Relaxed structures: SrCaZr2O6

A uniaxial stress strained SrCaZr2O6 along [001]. Positive strain is tensile. The atoms and the rest of the lattice relaxed, so that the only stress is the imposed one.

SrCaZr2O6 (I-42m), -2% uniaxial strain along [001], relaxed in PBEsol (VASP):
{"group": "I-42m", "cell": {"a": 5.71, "c": 8.122}, "sites": [["Ca", "2b", 0, 0, 0.5], ["O", "4c", 0, 0.5, 0], ["O", "8i", 0.1817, 0.1817, 0.2624], ["Sr", "2a", 0, 0, 0], ["Zr", "4d", 0, 0.5, 0.25]]}

SrCaZr2O6 (I-42m), -1% uniaxial strain along [001], relaxed in PBEsol (VASP):
{"group": "I-42m", "cell": {"a": 5.693, "c": 8.205}, "sites": [["Ca", "2b", 0, 0, 0.5], ["O", "4c", 0, 0.5, 0], ["O", "8i", 0.1809, 0.1809, 0.2627], ["Sr", "2a", 0, 0, 0], ["Zr", "4d", 0, 0.5, 0.25]]}

SrCaZr2O6 (I-42m), +1% uniaxial strain along [001], relaxed in PBEsol (VASP):
{"group": "I-42m", "cell": {"a": 5.661, "c": 8.37}, "sites": [["Ca", "2b", 0, 0, 0.5], ["O", "4c", 0, 0.5, 0], ["O", "8i", 0.1795, 0.1795, 0.2636], ["Sr", "2a", 0, 0, 0], ["Zr", "4d", 0, 0.5, 0.25]]}

SrCaZr2O6 (I-42m), +2% uniaxial strain along [001], relaxed in PBEsol (VASP):
{"group": "I-42m", "cell": {"a": 5.646, "c": 8.453}, "sites": [["Ca", "2b", 0, 0, 0.5], ["O", "4c", 0, 0.5, 0], ["O", "8i", 0.1789, 0.1789, 0.2642], ["Sr", "2a", 0, 0, 0], ["Zr", "4d", 0, 0.5, 0.25]]}

SrCaZr2O6 (I-42m), +2% uniaxial strain along [001], other dimensions held, relaxed in PBEsol (VASP):
{"group": "I-42m", "cell": {"a": 5.677, "c": 8.453}, "sites": [["Ca", "2b", 0, 0, 0.5], ["O", "4c", 0, 0.5, 0], ["O", "8i", 0.1803, 0.1803, 0.2637], ["Sr", "2a", 0, 0, 0], ["Zr", "4d", 0, 0.5, 0.25]]}
